Crystal record: Mg3Ir2RuIn3 (P-62m)

This crystal was derived from Mg3Ir2PtIn3 (P-62m) by replacing Pt by Ru.

We optimised the atoms and lattice with plane-wave r2SCAN in our DFT code, keeping the symmetry. For comparison we relaxed it with the hybrid HSE06 (our DFT code), PBEsol (our DFT code) and the machine-learned potential SevenNet-l3i5.

Computing times, on virtual CPUs of a shared AMD EPYC server
Method | k-points | One run
r2SCAN (our DFT code) | 5×5×10 | 69 s on 1 CPU
r2SCAN (VASP) | 5×5×10 | not given
PBEsol (our DFT code) | 5×5×10 | 39 s on 1 CPU
r2SCAN+SOC (our DFT code) | 5×5×10 | 69 s on 2 CPUs
MS-PBEl (VASP) | 5×5×10 | not given
HSE06 (our DFT code) | 5×5×10 | 59 s on 6 CPUs
SevenNet-l3i5 | n/a | under 1 s on 1 CPU
PBEsol+DMFT (w2dynamics) | 12×6×6 | not given
One run is the wall time to compute the 9-atom cell from scratch, at fixed geometry with those k-points, plus any analysis of its bands, orbitals and charges, which differs between methods. DMFT's k-points and times are for primitive cells, which can have fewer atoms, and one run covers its bands and all the iterations of its loop.

A machine-learned potential finds that this structure, once disturbed, distorts and gains at least 30 meV per atom. HSE06 tends to make a metal's bands too wide and its moments too large, so a GGA is often nearer to measurement. The density of states is a broadened average over interpolated bands, and can be 20% or more from the value at the Fermi level itself.

The crystal is hexagonal, P-62m (No. 189), with a = 7.586 Å, c = 3.162 Å. Its sites are Mg 3f (0, 0.7207, 0); In 3g (0, 0.3759, 1/2); Ir 2c (1/3, 2/3, 0); Ru 1b (0, 0, 1/2).

Formation energy (eV/atom): r2SCAN gives −0.148, HSE06 gives −0.186, PBEsol gives −0.085, SevenNet-l3i5 gives −0.191
Volume per atom (Å³): r2SCAN gives 17.51, HSE06 gives 17.45, PBEsol gives 17.26, SevenNet-l3i5 gives 17.77
Bulk modulus (GPa): PBEsol gives 120, SevenNet-l3i5 gives 113
Density of states at E_F (states/eV per atom): r2SCAN gives 0.62, HSE06 gives 0.38, PBEsol gives 0.69
Shear modulus (GPa): PBEsol gives 36, SevenNet-l3i5 gives 34
Debye temperature from elasticity (K): PBEsol gives 250, SevenNet-l3i5 gives 244
Highest phonon at Γ (cm⁻¹): PBEsol gives 296, SevenNet-l3i5 gives 295

It has no band gap in r2SCAN. It has none in HSE06 either. Dynamical mean-field theory (PBEsol+DMFT in w2dynamics; U = 4.7 eV and J = 0.62 eV on Ru d) describes the paramagnet at 600 K. Such results depend on U and J. The paramagnet is a Fermi liquid. It has a mass enhancement of 1.1 and no large unscreened d moment.

At 0 K, PBEsol finds no imaginary vibration at the zone centre, though SevenNet-l3i5 finds it unstable, with imaginary vibration in a supercell of 36 atoms (down to 38i cm⁻¹).